Relaxed structures: Ag4HfS4

In Ag4HfS4, one S atom in 16 was replaced by P or Se. All runs used one cell of 36 atoms, in which the atoms and the lattice relaxed.

P substituting for S in Ag4HfS4 (I-42m), 1 in 16, spin-polarized, relaxed in PBE (VASP):
36
Lattice="6.1251 -6.1251 0.0215 -6.0906 -6.0906 0 6.0878 0.0029 -11.3918" pbc="T T T"
Ag 6.115 -9.168 -11.355
Hf 0.006 -6.097 -11.377
Hf 6.121 -6.121 -11.378
Ag 9.168 -6.115 -11.355
S 1.414 -7.504 -9.988
S 4.716 -4.716 -9.992
S 4.734 -10.824 -9.941
S 7.512 -7.512 -9.95
Ag 3.064 -9.155 -8.799
Ag 3.061 -3.061 -8.839
Ag 0.02 -6.111 -8.269
Ag 6.111 -6.111 -8.237
S 4.447 -7.734 -7.085
S 1.666 -4.441 -7.113
S 7.734 -4.447 -7.085
S 4.441 -1.666 -7.113
Hf 3.038 -9.128 -5.69
Ag -2.959 -6.056 -5.689
Ag -0.035 -3.132 -5.689
Hf 3.045 -3.045 -5.694
Ag 0.006 -9.122 -5.641
Ag 3.031 -6.096 -5.641
P -1.621 -4.469 -4.302
S 4.425 -4.425 -4.259
S 1.624 -1.624 -4.326
S 1.663 -7.754 -4.214
Ag -0.096 -5.995 -3.187
Ag 6.081 -6.081 -3.077
Ag 3.192 -9.283 -2.644
Ag 2.987 -2.987 -2.565
S 1.434 -10.815 -1.369
S -1.348 -7.529 -1.399
S 4.724 -7.524 -1.369
S 1.438 -4.743 -1.399
Ag -3.023 -6.119 -0.029
Ag 0.028 -3.068 -0.029

Se substituting for S in Ag4HfS4 (I-42m), 1 in 16, relaxed in PBE (VASP):
36
Lattice="6.1401 -6.1401 0.0023 -6.1176 -6.1176 0 6.1267 -0.0091 -11.4223" pbc="T T T"
Hf 6.145 -12.262 -11.411
Ag 6.148 -9.203 -11.383
Hf 6.137 -6.137 -11.396
Ag 9.203 -6.148 -11.383
S 4.752 -10.87 -9.988
S 1.412 -7.53 -10.021
S 7.535 -7.535 -9.982
S 4.725 -4.725 -10.017
Ag 3.075 -9.193 -8.867
Ag 3.07 -3.07 -8.838
Ag 0.021 -6.139 -8.291
Ag 6.121 -6.121 -8.291
S 4.465 -7.786 -7.149
S 1.671 -4.463 -7.128
S 7.786 -4.465 -7.149
S 4.463 -1.671 -7.128
Ag 6.147 -9.156 -5.769
Ag 9.156 -6.147 -5.769
Hf 3.074 -9.191 -5.742
Ag 3.084 -6.123 -5.735
Hf 3.066 -3.066 -5.713
Ag 6.123 -3.084 -5.735
S 1.679 -7.797 -4.343
S 4.469 -4.469 -4.306
S 1.659 -1.659 -4.316
Se -1.597 -4.52 -4.245
Ag 6.138 -6.138 -3.109
Ag 0.135 -6.252 -3.037
Ag 3.041 -9.159 -2.584
Ag 3.058 -3.058 -2.602
S 1.412 -10.847 -1.394
S -1.386 -7.548 -1.371
S 4.729 -7.53 -1.394
S 1.43 -4.731 -1.371
Ag -3.058 -6.114 -0.009
Ag -0.004 -3.06 -0.009
